Relaxed structures: Ti2TaW2N5

One point defect at a time was put into Ti2TaW2N5: Ta vacancy; W vacancy (site 2 of 2); Ta-on-W antisite (site 2 of 2). The perfect cell has 40 atoms. Its lattice was held, and the atoms relaxed.

Ti2TaW2N5 (P3m1), relaxed in PBEsol:
{"group": "P3m1", "cell": {"a": 2.878, "c": 13.892}, "sites": [["N", "1c", "2/3", "1/3", 0.0035], ["N", "1c", "2/3", "1/3", 0.2011], ["N", "1c", "2/3", "1/3", 0.4003], ["N", "1c", "2/3", "1/3", 0.5979], ["N", "1c", "2/3", "1/3", 0.7968], ["Ta", "1a", 0, 0, 0.9046], ["Ti", "1a", 0, 0, 0.1055], ["Ti", "1a", 0, 0, 0.2956], ["W", "1a", 0, 0, 0.4961], ["W", "1a", 0, 0, 0.6986]]}

A neutral Ta vacancy in Ti2TaW2N5 (P3m1), 40-atom cell, relaxed in r2SCAN:
{"group": "P3m1", "cell": {"a": 5.785, "c": 13.97}, "sites": [["N", "1b", "1/3", "2/3", 0.1984], ["N", "1b", "1/3", "2/3", 0.4], ["N", "1b", "1/3", "2/3", 0.5975], ["N", "1b", "1/3", "2/3", 0.7987], ["N", "1b", "1/3", "2/3", 0.9967], ["N", "3d", 0.3308, 0.1654, 0.401], ["N", "3d", 0.332, 0.166, 0.8018], ["N", "3d", 0.3328, 0.1664, 0.5979], ["N", "3d", 0.3396, 0.1698, 0.2066], ["N", "3d", 0.3501, 0.1751, 0.9935], ["Ta", "3d", 0.5046, 0.0092, 0.0926], ["Ti", "1a", 0, 0, 0.7097], ["Ti", "1a", 0, 0, 0.9119], ["Ti", "3d", 0.0011, 0.5006, 0.7057], ["Ti", "3d", 0.5026, 0.0052, 0.8956], ["W", "1a", 0, 0, 0.2943], ["W", "1a", 0, 0, 0.5034], ["W", "3d", 0.5011, 0.0022, 0.5033], ["W", "3d", 0.5027, 0.0054, 0.2999]]}

A neutral Ta vacancy in Ti2TaW2N5 (P3m1), 40-atom cell, relaxed in PBEsol:
{"group": "P3m1", "cell": {"a": 5.756, "c": 13.892}, "sites": [["N", "1b", "1/3", "2/3", 0.1981], ["N", "1b", "1/3", "2/3", 0.4003], ["N", "1b", "1/3", "2/3", 0.5987], ["N", "1b", "1/3", "2/3", 0.7983], ["N", "1b", "1/3", "2/3", 0.9965], ["N", "3d", 0.3308, 0.1654, 0.4012], ["N", "3d", 0.3314, 0.1657, 0.8014], ["N", "3d", 0.3328, 0.1664, 0.5989], ["N", "3d", 0.3397, 0.1698, 0.2061], ["N", "3d", 0.351, 0.1755, 0.9934], ["Ta", "3d", 0.5045, 0.0089, 0.0928], ["Ti", "1a", 0, 0, 0.7089], ["Ti", "1a", 0, 0, 0.91], ["Ti", "3d", 0.0009, 0.5004, 0.7054], ["Ti", "3d", 0.5021, 0.0041, 0.8957], ["W", "1a", 0, 0, 0.2943], ["W", "1a", 0, 0, 0.5035], ["W", "3d", 0.501, 0.002, 0.5036], ["W", "3d", 0.5026, 0.0051, 0.3]]}

A neutral W vacancy (site 2 of 2) in Ti2TaW2N5 (P3m1), 40-atom cell, relaxed in r2SCAN:
{"group": "P3m1", "cell": {"a": 5.785, "c": 13.97}, "sites": [["N", "1b", "1/3", "2/3", 0.2058], ["N", "1b", "1/3", "2/3", 0.4062], ["N", "1b", "1/3", "2/3", 0.598], ["N", "1b", "1/3", "2/3", 0.799], ["N", "1b", "1/3", "2/3", 0.9966], ["N", "3d", 0.3318, 0.1659, 0.7964], ["N", "3d", 0.3328, 0.1664, 0.2045], ["N", "3d", 0.3329, 0.1664, 0.9967], ["N", "3d", 0.3376, 0.1688, 0.3991], ["N", "3d", 0.3502, 0.1751, 0.6032], ["Ta", "1a", 0, 0, 0.0962], ["Ta", "3d", 0.5, 0, 0.0957], ["Ti", "1a", 0, 0, 0.6917], ["Ti", "1a", 0, 0, 0.8909], ["Ti", "3d", 0.0008, 0.5004, 0.8933], ["Ti", "3d", 0.5022, 0.0045, 0.7028], ["W", "1a", 0, 0, 0.3084], ["W", "3d", 0.5016, 0.0032, 0.5064], ["W", "3d", 0.5023, 0.0046, 0.3031]]}

A neutral W vacancy (site 2 of 2) in Ti2TaW2N5 (P3m1), 40-atom cell, relaxed in PBEsol:
{"group": "P3m1", "cell": {"a": 5.756, "c": 13.892}, "sites": [["N", "1b", "1/3", "2/3", 0.2052], ["N", "1b", "1/3", "2/3", 0.4064], ["N", "1b", "1/3", "2/3", 0.5981], ["N", "1b", "1/3", "2/3", 0.7992], ["N", "1b", "1/3", "2/3", 0.9961], ["N", "3d", 0.3312, 0.1656, 0.7965], ["N", "3d", 0.3327, 0.1664, 0.2039], ["N", "3d", 0.3328, 0.1664, 0.9963], ["N", "3d", 0.337, 0.1685, 0.3998], ["N", "3d", 0.35, 0.175, 0.603], ["Ta", "1a", 0, 0, 0.0963], ["Ta", "3d", 0.5, 0.0001, 0.0957], ["Ti", "1a", 0, 0, 0.6926], ["Ti", "1a", 0, 0, 0.8913], ["Ti", "3d", 0.0007, 0.5003, 0.8935], ["Ti", "3d", 0.5023, 0.0046, 0.7027], ["W", "1a", 0, 0, 0.3085], ["W", "3d", 0.5019, 0.0038, 0.5063], ["W", "3d", 0.5022, 0.0043, 0.303]]}

A neutral Ta-on-W antisite (site 2 of 2) in Ti2TaW2N5 (P3m1), 40-atom cell, relaxed in r2SCAN:
{"group": "P3m1", "cell": {"a": 5.785, "c": 13.97}, "sites": [["N", "1b", "1/3", "2/3", 0.2039], ["N", "1b", "1/3", "2/3", 0.4021], ["N", "1b", "1/3", "2/3", 0.5985], ["N", "1b", "1/3", "2/3", 0.7991], ["N", "1b", "1/3", "2/3", 0.997], ["N", "3d", 0.3333, 0.1667, 0.9971], ["N", "3d", 0.3334, 0.1667, 0.7994], ["N", "3d", 0.3341, 0.1671, 0.2034], ["N", "3d", 0.3345, 0.1672, 0.4011], ["N", "3d", 0.3357, 0.1679, 0.5993], ["Ta", "1a", 0, 0, 0.0954], ["Ta", "1a", 0, 0, 0.5045], ["Ta", "3d", 0.5001, 0.0002, 0.0951], ["Ti", "1a", 0, 0, 0.7057], ["Ti", "1a", 0, 0, 0.8945], ["Ti", "3d", 0.0003, 0.5001, 0.8943], ["Ti", "3d", 0.5005, 0.001, 0.7049], ["W", "1a", 0, 0, 0.3008], ["W", "3d", 0.0005, 0.5002, 0.5039], ["W", "3d", 0.0013, 0.5006, 0.3009]]}

A neutral Ta-on-W antisite (site 2 of 2) in Ti2TaW2N5 (P3m1), 40-atom cell, relaxed in PBEsol:
{"group": "P3m1", "cell": {"a": 5.756, "c": 13.892}, "sites": [["N", "1b", "1/3", "2/3", 0.2033], ["N", "1b", "1/3", "2/3", 0.4022], ["N", "1b", "1/3", "2/3", 0.5995], ["N", "1b", "1/3", "2/3", 0.799], ["N", "1b", "1/3", "2/3", 0.9963], ["N", "3d", 0.3333, 0.1667, 0.9965], ["N", "3d", 0.3334, 0.1667, 0.7993], ["N", "3d", 0.334, 0.167, 0.2029], ["N", "3d", 0.3346, 0.1673, 0.4013], ["N", "3d", 0.3359, 0.168, 0.6004], ["Ta", "1a", 0, 0, 0.0954], ["Ta", "1a", 0, 0, 0.5046], ["Ta", "3d", 0.5001, 0.0001, 0.0952], ["Ti", "1a", 0, 0, 0.7054], ["Ti", "1a", 0, 0, 0.8946], ["Ti", "3d", 0.0002, 0.5001, 0.8944], ["Ti", "3d", 0.5005, 0.001, 0.7047], ["W", "1a", 0, 0, 0.301], ["W", "3d", 0.0002, 0.5001, 0.5041], ["W", "3d", 0.0012, 0.5006, 0.301]]}
